Relaxed structures: Mg2CuGa8

In Mg2CuGa8, one Ga atom in 24 (site 2 of 3) was replaced by Al, Zn or Sn. All runs used one cell of 33 atoms, in which the atoms and the lattice relaxed.

Mg2CuGa8 (Cmmm), relaxed in r2SCAN:
{"group": "Cmmm", "cell": {"a": 5.871, "b": 5.989, "c": 10.835}, "sites": [["Cu", "2a", 0, 0, 0], ["Ga", "4f", 0.25, 0.25, 0.5], ["Ga", "4l", 0, 0.5, 0.3021], ["Ga", "8m", 0.25, 0.25, 0.1283], ["Mg", "4k", 0, 0, 0.3152]]}

Mg2CuGa8 (Cmmm), relaxed in PBEsol:
{"group": "Cmmm", "cell": {"a": 5.868, "b": 5.977, "c": 10.837}, "sites": [["Cu", "2a", 0, 0, 0], ["Ga", "4f", 0.25, 0.25, 0.5], ["Ga", "4l", 0, 0.5, 0.3041], ["Ga", "8m", 0.25, 0.25, 0.1279], ["Mg", "4k", 0, 0, 0.3143]]}

Mg2CuGa8 (Cmmm), relaxed in HSE06:
{"group": "Cmmm", "cell": {"a": 5.922, "b": 6.072, "c": 10.931}, "sites": [["Cu", "2a", 0, 0, 0], ["Ga", "4f", 0.25, 0.25, 0.5], ["Ga", "4l", 0, 0.5, 0.3032], ["Ga", "8m", 0.25, 0.25, 0.1284], ["Mg", "4k", 0, 0, 0.3144]]}

Al substituting for Ga (site 2 of 3) in Mg2CuGa8 (Cmmm), 1 in 24, relaxed in r2SCAN:
{"group": "Cmm2", "cell": {"a": 5.871, "b": 17.965, "c": 10.812}, "sites": [["Al", "2a", 0, 0, 0.6933], ["Cu", "2b", 0, 0.5, 0.9929], ["Cu", "4e", 0, 0.1665, 0.0026], ["Ga", "2a", 0, 0, 0.3008], ["Ga", "4c", 0.25, 0.25, 0.1307], ["Ga", "4c", 0.25, 0.25, 0.495], ["Ga", "4c", 0.25, 0.25, 0.8741], ["Ga", "4e", 0, 0.3333, 0.3024], ["Ga", "4e", 0, 0.3333, 0.6982], ["Ga", "8f", 0.2436, 0.0835, 0.8687], ["Ga", "8f", 0.2461, 0.4179, 0.1266], ["Ga", "8f", 0.2495, 0.0828, 0.5053], ["Mg", "2b", 0, 0.5, 0.3194], ["Mg", "2b", 0, 0.5, 0.6894], ["Mg", "4e", 0, 0.1634, 0.3145], ["Mg", "4e", 0, 0.1705, 0.6835]]}

Al substituting for Ga (site 2 of 3) in Mg2CuGa8 (Cmmm), 1 in 24, relaxed in PBEsol:
{"group": "Cmm2", "cell": {"a": 5.868, "b": 17.945, "c": 10.807}, "sites": [["Al", "2a", 0, 0, 0.6925], ["Cu", "2b", 0, 0.5, 0.9936], ["Cu", "4e", 0, 0.1666, 0.0024], ["Ga", "2a", 0, 0, 0.3043], ["Ga", "4c", 0.25, 0.25, 0.1302], ["Ga", "4c", 0.25, 0.25, 0.4957], ["Ga", "4c", 0.25, 0.25, 0.8743], ["Ga", "4e", 0, 0.3332, 0.6958], ["Ga", "4e", 0, 0.3335, 0.3044], ["Ga", "8f", 0.2448, 0.0837, 0.8695], ["Ga", "8f", 0.2471, 0.4179, 0.1264], ["Ga", "8f", 0.2498, 0.0831, 0.5043], ["Mg", "2b", 0, 0.5, 0.3177], ["Mg", "2b", 0, 0.5, 0.6892], ["Mg", "4e", 0, 0.164, 0.3136], ["Mg", "4e", 0, 0.17, 0.6846]]}

Al substituting for Ga (site 2 of 3) in Mg2CuGa8 (Cmmm), 1 in 24, relaxed in HSE06:
{"group": "Cmm2", "cell": {"a": 5.916, "b": 18.215, "c": 10.911}, "sites": [["Al", "2a", 0, 0, 0.6936], ["Cu", "2b", 0, 0.5, 0.9941], ["Cu", "4e", 0, 0.1665, 0.002], ["Ga", "2a", 0, 0, 0.3028], ["Ga", "4c", 0.25, 0.25, 0.1304], ["Ga", "4c", 0.25, 0.25, 0.4962], ["Ga", "4c", 0.25, 0.25, 0.8734], ["Ga", "4e", 0, 0.3331, 0.6967], ["Ga", "4e", 0, 0.3335, 0.3036], ["Ga", "8f", 0.245, 0.0834, 0.869], ["Ga", "8f", 0.2471, 0.4177, 0.127], ["Ga", "8f", 0.2496, 0.0829, 0.5043], ["Mg", "2b", 0, 0.5, 0.3176], ["Mg", "2b", 0, 0.5, 0.6889], ["Mg", "4e", 0, 0.1641, 0.314], ["Mg", "4e", 0, 0.1695, 0.6846]]}

Zn substituting for Ga (site 2 of 3) in Mg2CuGa8 (Cmmm), 1 in 24, relaxed in r2SCAN:
{"group": "Cmm2", "cell": {"a": 5.892, "b": 17.73, "c": 10.877}, "sites": [["Cu", "2b", 0, 0.5, 0.9961], ["Cu", "4e", 0, 0.1668, 0.9999], ["Ga", "2a", 0, 0, 0.2983], ["Ga", "4c", 0.25, 0.25, 0.1293], ["Ga", "4c", 0.25, 0.25, 0.4995], ["Ga", "4c", 0.25, 0.25, 0.8718], ["Ga", "4e", 0, 0.333, 0.3029], ["Ga", "4e", 0, 0.3339, 0.698], ["Ga", "8f", 0.244, 0.0823, 0.8694], ["Ga", "8f", 0.2471, 0.4166, 0.1266], ["Ga", "8f", 0.2481, 0.0817, 0.5039], ["Mg", "2b", 0, 0.5, 0.317], ["Mg", "2b", 0, 0.5, 0.6881], ["Mg", "4e", 0, 0.1649, 0.3162], ["Mg", "4e", 0, 0.1673, 0.6847], ["Zn", "2a", 0, 0, 0.696]]}

Zn substituting for Ga (site 2 of 3) in Mg2CuGa8 (Cmmm), 1 in 24, relaxed in PBEsol:
{"group": "Cmm2", "cell": {"a": 5.886, "b": 17.679, "c": 10.892}, "sites": [["Cu", "2b", 0, 0.5, 0.997], ["Cu", "4e", 0, 0.1668, 0.9997], ["Ga", "2a", 0, 0, 0.3006], ["Ga", "4c", 0.25, 0.25, 0.1287], ["Ga", "4c", 0.25, 0.25, 0.5002], ["Ga", "4c", 0.25, 0.25, 0.8719], ["Ga", "4e", 0, 0.3332, 0.305], ["Ga", "4e", 0, 0.3337, 0.6959], ["Ga", "8f", 0.2452, 0.0823, 0.8701], ["Ga", "8f", 0.2478, 0.4165, 0.1263], ["Ga", "8f", 0.2479, 0.0816, 0.5032], ["Mg", "2b", 0, 0.5, 0.3155], ["Mg", "2b", 0, 0.5, 0.6879], ["Mg", "4e", 0, 0.1654, 0.3154], ["Mg", "4e", 0, 0.1666, 0.6856], ["Zn", "2a", 0, 0, 0.6958]]}

Zn substituting for Ga (site 2 of 3) in Mg2CuGa8 (Cmmm), 1 in 24, relaxed in HSE06:
{"group": "Cmm2", "cell": {"a": 5.943, "b": 17.929, "c": 11.005}, "sites": [["Cu", "2b", 0, 0.5, 0.9977], ["Cu", "4e", 0, 0.1669, 0.9996], ["Ga", "2a", 0, 0, 0.3001], ["Ga", "4c", 0.25, 0.25, 0.1292], ["Ga", "4c", 0.25, 0.25, 0.5], ["Ga", "4c", 0.25, 0.25, 0.8714], ["Ga", "4e", 0, 0.3331, 0.3033], ["Ga", "4e", 0, 0.3338, 0.6973], ["Ga", "8f", 0.2457, 0.0823, 0.87], ["Ga", "8f", 0.2485, 0.4164, 0.1269], ["Ga", "8f", 0.2494, 0.0819, 0.503], ["Mg", "2b", 0, 0.5, 0.315], ["Mg", "2b", 0, 0.5, 0.6882], ["Mg", "4e", 0, 0.1653, 0.3156], ["Mg", "4e", 0, 0.1669, 0.6856], ["Zn", "2a", 0, 0, 0.6956]]}

Sn substituting for Ga (site 2 of 3) in Mg2CuGa8 (Cmmm), 1 in 24, relaxed in r2SCAN:
{"group": "Cmm2", "cell": {"a": 5.914, "b": 18.231, "c": 10.815}, "sites": [["Cu", "2b", 0, 0.5, 0.9995], ["Cu", "4e", 0, 0.167, 0.0048], ["Ga", "2a", 0, 0, 0.3112], ["Ga", "4c", 0.25, 0.25, 0.1288], ["Ga", "4c", 0.25, 0.25, 0.4938], ["Ga", "4c", 0.25, 0.25, 0.874], ["Ga", "4e", 0, 0.3324, 0.6965], ["Ga", "4e", 0, 0.3339, 0.2984], ["Ga", "8f", 0.2391, 0.411, 0.8765], ["Ga", "8f", 0.2435, 0.4115, 0.4958], ["Ga", "8f", 0.2473, 0.0809, 0.1301], ["Mg", "2b", 0, 0.5, 0.3179], ["Mg", "2b", 0, 0.5, 0.6817], ["Mg", "4e", 0, 0.1668, 0.3105], ["Mg", "4e", 0, 0.1711, 0.6829], ["Sn", "2a", 0, 0, 0.7003]]}

Sn substituting for Ga (site 2 of 3) in Mg2CuGa8 (Cmmm), 1 in 24, relaxed in PBEsol:
{"group": "Cmm2", "cell": {"a": 5.898, "b": 18.165, "c": 10.84}, "sites": [["Cu", "2b", 0, 0.5, 0.9996], ["Cu", "4e", 0, 0.1669, 0.0042], ["Ga", "2a", 0, 0, 0.3123], ["Ga", "4c", 0.25, 0.25, 0.1281], ["Ga", "4c", 0.25, 0.25, 0.4946], ["Ga", "4c", 0.25, 0.25, 0.8742], ["Ga", "4e", 0, 0.3327, 0.6937], ["Ga", "4e", 0, 0.3335, 0.3005], ["Ga", "8f", 0.2396, 0.4114, 0.8767], ["Ga", "8f", 0.2439, 0.4123, 0.4961], ["Ga", "8f", 0.2478, 0.0813, 0.1296], ["Mg", "2b", 0, 0.5, 0.3165], ["Mg", "2b", 0, 0.5, 0.684], ["Mg", "4e", 0, 0.1668, 0.3106], ["Mg", "4e", 0, 0.1708, 0.6841], ["Sn", "2a", 0, 0, 0.6976]]}

Sn substituting for Ga (site 2 of 3) in Mg2CuGa8 (Cmmm), 1 in 24, relaxed in HSE06:
{"group": "Cmm2", "cell": {"a": 5.962, "b": 18.446, "c": 10.918}, "sites": [["Cu", "2b", 0, 0.5, 0.998], ["Cu", "4e", 0, 0.167, 0.0049], ["Ga", "2a", 0, 0, 0.3113], ["Ga", "4c", 0.25, 0.25, 0.1291], ["Ga", "4c", 0.25, 0.25, 0.4939], ["Ga", "4c", 0.25, 0.25, 0.8736], ["Ga", "4e", 0, 0.332, 0.6944], ["Ga", "4e", 0, 0.3339, 0.2998], ["Ga", "8f", 0.2398, 0.4108, 0.876], ["Ga", "8f", 0.2443, 0.4124, 0.4965], ["Ga", "8f", 0.2484, 0.081, 0.1299], ["Mg", "2b", 0, 0.5, 0.3173], ["Mg", "2b", 0, 0.5, 0.6847], ["Mg", "4e", 0, 0.1665, 0.3103], ["Mg", "4e", 0, 0.1706, 0.6835], ["Sn", "2a", 0, 0, 0.7003]]}
